Relaxed structures: CuC2N2S2

Sheets with different numbers of (001) layers were taken from layered CuC2N2S2, stacked as in the bulk. Each sheet stands free in vacuum, and its atoms and in-plane lattice relaxed.

CuC2N2S2 (P-1), spin-polarized, not the ground state, relaxed in PBE+D3(BJ):
{"group": "P-1", "cell": {"a": 3.869, "b": 5.456, "c": 6.018, "alpha": 79.8, "beta": 85.81, "gamma": 71.74}, "sites": [["C", "2i", 0.2271, 0.5119, 0.7844], ["Cu", "1a", 0, 0, 0], ["N", "2i", 0.1493, 0.7181, 0.841], ["S", "2i", 0.3319, 0.2224, 0.7111]]}

A sheet of CuC2N2S2 (P-1), 1 layer, spin-polarized, not the ground state, relaxed in PBE+D3(BJ):
7
Lattice="3.8404 -0.0084 0 -1.7109 5.1976 0 0 0 16.4234" pbc="T T F"
S -0.214 4.301 6.479
C -0.076 2.732 6.917
N 0.019 1.608 7.249
Cu 0 0 8.212
N 2.111 3.582 9.175
C 2.205 2.457 9.506
S 2.344 0.888 9.944

A sheet of CuC2N2S2 (P-1), 2 layers, spin-polarized, not the ground state, relaxed in PBE+D3(BJ):
14
Lattice="3.8535 -0.0045 0 -1.7115 5.188 0 0 0 22.3449" pbc="T T F"
S -0.203 4.293 6.464
C -0.064 2.725 6.906
N 0.027 1.602 7.243
Cu -1.7 5.183 8.206
N 2.126 3.562 9.147
C 2.205 2.438 9.479
S 2.327 0.865 9.911
S 0.251 3.355 12.433
C 0.373 1.783 12.866
N 0.452 0.659 13.198
Cu -1.287 4.23 14.139
N 2.551 2.619 15.102
C 2.642 1.496 15.439
S 1.07 5.116 15.881
